Relaxed structures: Ga5Al3Te3Se5

Hydrostatic pressure was applied to Ga5Al3Te3Se5. The atoms and the lattice relaxed at each pressure.

Ga5Al3Te3Se5 (P3m1), relaxed in HSE06+D3 (VASP):
{"group": "P3m1", "cell": {"a": 3.876, "c": 33.765}, "sites": [["Al", "1a", 0, 0, 0.5377], ["Al", "1c", "2/3", "1/3", 0.7175], ["Al", "1c", "2/3", "1/3", 0.7935], ["Ga", "1a", 0, 0, 0.0335], ["Ga", "1a", 0, 0, 0.4638], ["Ga", "1a", 0, 0, 0.9609], ["Ga", "1b", "1/3", "2/3", 0.2126], ["Ga", "1b", "1/3", "2/3", 0.2847], ["Se", "1a", 0, 0, 0.6856], ["Se", "1a", 0, 0, 0.8252], ["Se", "1b", "1/3", "2/3", 0.4309], ["Se", "1c", "2/3", "1/3", 0.0661], ["Se", "1c", "2/3", "1/3", 0.9283], ["Te", "1a", 0, 0, 0.1727], ["Te", "1a", 0, 0, 0.3245], ["Te", "1b", "1/3", "2/3", 0.5777]]}

Ga5Al3Te3Se5 (P3m1), relaxed in LDA (GPAW):
{"group": "P3m1", "cell": {"a": 3.836, "c": 32.197}, "sites": [["Al", "1a", 0, 0, 0.5389], ["Al", "1c", "2/3", "1/3", 0.7161], ["Al", "1c", "2/3", "1/3", 0.7953], ["Ga", "1a", 0, 0, 0.0352], ["Ga", "1a", 0, 0, 0.4621], ["Ga", "1a", 0, 0, 0.9602], ["Ga", "1b", "1/3", "2/3", 0.2108], ["Ga", "1b", "1/3", "2/3", 0.2854], ["Se", "1a", 0, 0, 0.6818], ["Se", "1a", 0, 0, 0.8293], ["Se", "1b", "1/3", "2/3", 0.427], ["Se", "1c", "2/3", "1/3", 0.0699], ["Se", "1c", "2/3", "1/3", 0.9255], ["Te", "1a", 0, 0, 0.169], ["Te", "1a", 0, 0, 0.3272], ["Te", "1b", "1/3", "2/3", 0.5813]]}

Ga5Al3Te3Se5 (P3m1), at 0.5 GPa, relaxed in HSE06+D3 (VASP):
{"group": "P3m1", "cell": {"a": 3.861, "c": 33.035}, "sites": [["Al", "1a", 0, 0, 0.5386], ["Al", "1c", "2/3", "1/3", 0.7166], ["Al", "1c", "2/3", "1/3", 0.7941], ["Ga", "1a", 0, 0, 0.0344], ["Ga", "1a", 0, 0, 0.4633], ["Ga", "1a", 0, 0, 0.9603], ["Ga", "1b", "1/3", "2/3", 0.2117], ["Ga", "1b", "1/3", "2/3", 0.2852], ["Se", "1a", 0, 0, 0.684], ["Se", "1a", 0, 0, 0.8265], ["Se", "1b", "1/3", "2/3", 0.4295], ["Se", "1c", "2/3", "1/3", 0.0677], ["Se", "1c", "2/3", "1/3", 0.9269], ["Te", "1a", 0, 0, 0.1708], ["Te", "1a", 0, 0, 0.326], ["Te", "1b", "1/3", "2/3", 0.5795]]}

Ga5Al3Te3Se5 (P3m1), at 0.5 GPa, relaxed in rev-vdW-DF2 (VASP):
{"group": "P3m1", "cell": {"a": 3.893, "c": 32.563}, "sites": [["Al", "1a", 0, 0, 0.5394], ["Al", "1c", "2/3", "1/3", 0.7158], ["Al", "1c", "2/3", "1/3", 0.7947], ["Ga", "1a", 0, 0, 0.0349], ["Ga", "1a", 0, 0, 0.4629], ["Ga", "1a", 0, 0, 0.9596], ["Ga", "1b", "1/3", "2/3", 0.2111], ["Ga", "1b", "1/3", "2/3", 0.2858], ["Se", "1a", 0, 0, 0.6817], ["Se", "1a", 0, 0, 0.8284], ["Se", "1b", "1/3", "2/3", 0.4277], ["Se", "1c", "2/3", "1/3", 0.0696], ["Se", "1c", "2/3", "1/3", 0.9249], ["Te", "1a", 0, 0, 0.169], ["Te", "1a", 0, 0, 0.3278], ["Te", "1b", "1/3", "2/3", 0.5816]]}

Ga5Al3Te3Se5 (P3m1), at 0.5 GPa, relaxed in r2SCAN+D3(BJ) (VASP):
{"group": "P3m1", "cell": {"a": 3.864, "c": 32.644}, "sites": [["Al", "1a", 0, 0, 0.5387], ["Al", "1c", "2/3", "1/3", 0.7166], ["Al", "1c", "2/3", "1/3", 0.7949], ["Ga", "1a", 0, 0, 0.0345], ["Ga", "1a", 0, 0, 0.4629], ["Ga", "1a", 0, 0, 0.9601], ["Ga", "1b", "1/3", "2/3", 0.2113], ["Ga", "1b", "1/3", "2/3", 0.2851], ["Se", "1a", 0, 0, 0.6834], ["Se", "1a", 0, 0, 0.8277], ["Se", "1b", "1/3", "2/3", 0.4286], ["Se", "1c", "2/3", "1/3", 0.0682], ["Se", "1c", "2/3", "1/3", 0.9263], ["Te", "1a", 0, 0, 0.1701], ["Te", "1a", 0, 0, 0.3263], ["Te", "1b", "1/3", "2/3", 0.5801]]}

Ga5Al3Te3Se5 (P3m1), at 0.5 GPa, relaxed in LDA (GPAW):
{"group": "P3m1", "cell": {"a": 3.824, "c": 31.862}, "sites": [["Al", "1a", 0, 0, 0.5392], ["Al", "1c", "2/3", "1/3", 0.7157], ["Al", "1c", "2/3", "1/3", 0.7956], ["Ga", "1a", 0, 0, 0.0356], ["Ga", "1a", 0, 0, 0.4618], ["Ga", "1a", 0, 0, 0.9599], ["Ga", "1b", "1/3", "2/3", 0.2106], ["Ga", "1b", "1/3", "2/3", 0.2857], ["Se", "1a", 0, 0, 0.681], ["Se", "1a", 0, 0, 0.83], ["Se", "1b", "1/3", "2/3", 0.4262], ["Se", "1c", "2/3", "1/3", 0.0707], ["Se", "1c", "2/3", "1/3", 0.9248], ["Te", "1a", 0, 0, 0.1682], ["Te", "1a", 0, 0, 0.328], ["Te", "1b", "1/3", "2/3", 0.5821]]}

Ga5Al3Te3Se5 (P3m1), at 1 GPa, relaxed in HSE06+D3 (VASP):
{"group": "P3m1", "cell": {"a": 3.85, "c": 32.644}, "sites": [["Al", "1a", 0, 0, 0.5389], ["Al", "1c", "2/3", "1/3", 0.7163], ["Al", "1c", "2/3", "1/3", 0.7945], ["Ga", "1a", 0, 0, 0.0348], ["Ga", "1a", 0, 0, 0.4628], ["Ga", "1a", 0, 0, 0.96], ["Ga", "1b", "1/3", "2/3", 0.2113], ["Ga", "1b", "1/3", "2/3", 0.2855], ["Se", "1a", 0, 0, 0.6831], ["Se", "1a", 0, 0, 0.8274], ["Se", "1b", "1/3", "2/3", 0.4286], ["Se", "1c", "2/3", "1/3", 0.0685], ["Se", "1c", "2/3", "1/3", 0.9261], ["Te", "1a", 0, 0, 0.1699], ["Te", "1a", 0, 0, 0.3268], ["Te", "1b", "1/3", "2/3", 0.5803]]}

Ga5Al3Te3Se5 (P3m1), at 1 GPa, relaxed in rev-vdW-DF2 (VASP):
{"group": "P3m1", "cell": {"a": 3.88, "c": 32.272}, "sites": [["Al", "1a", 0, 0, 0.5396], ["Al", "1c", "2/3", "1/3", 0.7156], ["Al", "1c", "2/3", "1/3", 0.795], ["Ga", "1a", 0, 0, 0.0351], ["Ga", "1a", 0, 0, 0.4626], ["Ga", "1a", 0, 0, 0.9594], ["Ga", "1b", "1/3", "2/3", 0.2108], ["Ga", "1b", "1/3", "2/3", 0.286], ["Se", "1a", 0, 0, 0.6812], ["Se", "1a", 0, 0, 0.8291], ["Se", "1b", "1/3", "2/3", 0.4271], ["Se", "1c", "2/3", "1/3", 0.0702], ["Se", "1c", "2/3", "1/3", 0.9243], ["Te", "1a", 0, 0, 0.1683], ["Te", "1a", 0, 0, 0.3285], ["Te", "1b", "1/3", "2/3", 0.5823]]}

Ga5Al3Te3Se5 (P3m1), at 1 GPa, relaxed in r2SCAN+D3(BJ) (VASP):
{"group": "P3m1", "cell": {"a": 3.852, "c": 32.342}, "sites": [["Al", "1a", 0, 0, 0.539], ["Al", "1c", "2/3", "1/3", 0.7162], ["Al", "1c", "2/3", "1/3", 0.7952], ["Ga", "1a", 0, 0, 0.0349], ["Ga", "1a", 0, 0, 0.4626], ["Ga", "1a", 0, 0, 0.96], ["Ga", "1b", "1/3", "2/3", 0.211], ["Ga", "1b", "1/3", "2/3", 0.2853], ["Se", "1a", 0, 0, 0.6827], ["Se", "1a", 0, 0, 0.8283], ["Se", "1b", "1/3", "2/3", 0.428], ["Se", "1c", "2/3", "1/3", 0.0689], ["Se", "1c", "2/3", "1/3", 0.9258], ["Te", "1a", 0, 0, 0.1694], ["Te", "1a", 0, 0, 0.327], ["Te", "1b", "1/3", "2/3", 0.5808]]}

Ga5Al3Te3Se5 (P3m1), at 1 GPa, relaxed in LDA (GPAW):
{"group": "P3m1", "cell": {"a": 3.813, "c": 31.603}, "sites": [["Al", "1a", 0, 0, 0.5395], ["Al", "1c", "2/3", "1/3", 0.7154], ["Al", "1c", "2/3", "1/3", 0.7958], ["Ga", "1a", 0, 0, 0.0358], ["Ga", "1a", 0, 0, 0.4617], ["Ga", "1a", 0, 0, 0.9596], ["Ga", "1b", "1/3", "2/3", 0.2104], ["Ga", "1b", "1/3", "2/3", 0.2859], ["Se", "1a", 0, 0, 0.6803], ["Se", "1a", 0, 0, 0.8305], ["Se", "1b", "1/3", "2/3", 0.4257], ["Se", "1c", "2/3", "1/3", 0.0712], ["Se", "1c", "2/3", "1/3", 0.9241], ["Te", "1a", 0, 0, 0.1676], ["Te", "1a", 0, 0, 0.3287], ["Te", "1b", "1/3", "2/3", 0.5828]]}

Ga5Al3Te3Se5 (P3m1), at 2 GPa, relaxed in HSE06+D3 (VASP):
{"group": "P3m1", "cell": {"a": 3.828, "c": 32.077}, "sites": [["Al", "1a", 0, 0, 0.5396], ["Al", "1c", "2/3", "1/3", 0.7158], ["Al", "1c", "2/3", "1/3", 0.7951], ["Ga", "1a", 0, 0, 0.0351], ["Ga", "1a", 0, 0, 0.4625], ["Ga", "1a", 0, 0, 0.9593], ["Ga", "1b", "1/3", "2/3", 0.2108], ["Ga", "1b", "1/3", "2/3", 0.286], ["Se", "1a", 0, 0, 0.6819], ["Se", "1a", 0, 0, 0.8286], ["Se", "1b", "1/3", "2/3", 0.4276], ["Se", "1c", "2/3", "1/3", 0.0695], ["Se", "1c", "2/3", "1/3", 0.9247], ["Te", "1a", 0, 0, 0.1686], ["Te", "1a", 0, 0, 0.3281], ["Te", "1b", "1/3", "2/3", 0.5819]]}

Ga5Al3Te3Se5 (P3m1), at 2 GPa, relaxed in rev-vdW-DF2 (VASP):
{"group": "P3m1", "cell": {"a": 3.856, "c": 31.824}, "sites": [["Al", "1a", 0, 0, 0.54], ["Al", "1c", "2/3", "1/3", 0.7152], ["Al", "1c", "2/3", "1/3", 0.7954], ["Ga", "1a", 0, 0, 0.0354], ["Ga", "1a", 0, 0, 0.4623], ["Ga", "1a", 0, 0, 0.959], ["Ga", "1b", "1/3", "2/3", 0.2104], ["Ga", "1b", "1/3", "2/3", 0.2862], ["Se", "1a", 0, 0, 0.6802], ["Se", "1a", 0, 0, 0.83], ["Se", "1b", "1/3", "2/3", 0.4261], ["Se", "1c", "2/3", "1/3", 0.0711], ["Se", "1c", "2/3", "1/3", 0.9233], ["Te", "1a", 0, 0, 0.1672], ["Te", "1a", 0, 0, 0.3295], ["Te", "1b", "1/3", "2/3", 0.5834]]}

Ga5Al3Te3Se5 (P3m1), at 2 GPa, relaxed in r2SCAN+D3(BJ) (VASP):
{"group": "P3m1", "cell": {"a": 3.83, "c": 31.885}, "sites": [["Al", "1a", 0, 0, 0.5397], ["Al", "1c", "2/3", "1/3", 0.7158], ["Al", "1c", "2/3", "1/3", 0.7956], ["Ga", "1a", 0, 0, 0.0349], ["Ga", "1a", 0, 0, 0.4626], ["Ga", "1a", 0, 0, 0.9592], ["Ga", "1b", "1/3", "2/3", 0.2107], ["Ga", "1b", "1/3", "2/3", 0.2857], ["Se", "1a", 0, 0, 0.6818], ["Se", "1a", 0, 0, 0.8292], ["Se", "1b", "1/3", "2/3", 0.4274], ["Se", "1c", "2/3", "1/3", 0.0695], ["Se", "1c", "2/3", "1/3", 0.9244], ["Te", "1a", 0, 0, 0.1683], ["Te", "1a", 0, 0, 0.328], ["Te", "1b", "1/3", "2/3", 0.5823]]}

Ga5Al3Te3Se5 (P3m1), at 2 GPa, relaxed in LDA (GPAW):
{"group": "P3m1", "cell": {"a": 3.792, "c": 31.212}, "sites": [["Al", "1a", 0, 0, 0.54], ["Al", "1c", "2/3", "1/3", 0.715], ["Al", "1c", "2/3", "1/3", 0.796], ["Ga", "1a", 0, 0, 0.036], ["Ga", "1a", 0, 0, 0.4615], ["Ga", "1a", 0, 0, 0.9592], ["Ga", "1b", "1/3", "2/3", 0.2101], ["Ga", "1b", "1/3", "2/3", 0.2863], ["Se", "1a", 0, 0, 0.6793], ["Se", "1a", 0, 0, 0.8312], ["Se", "1b", "1/3", "2/3", 0.4249], ["Se", "1c", "2/3", "1/3", 0.072], ["Se", "1c", "2/3", "1/3", 0.9231], ["Te", "1a", 0, 0, 0.1667], ["Te", "1a", 0, 0, 0.3297], ["Te", "1b", "1/3", "2/3", 0.584]]}
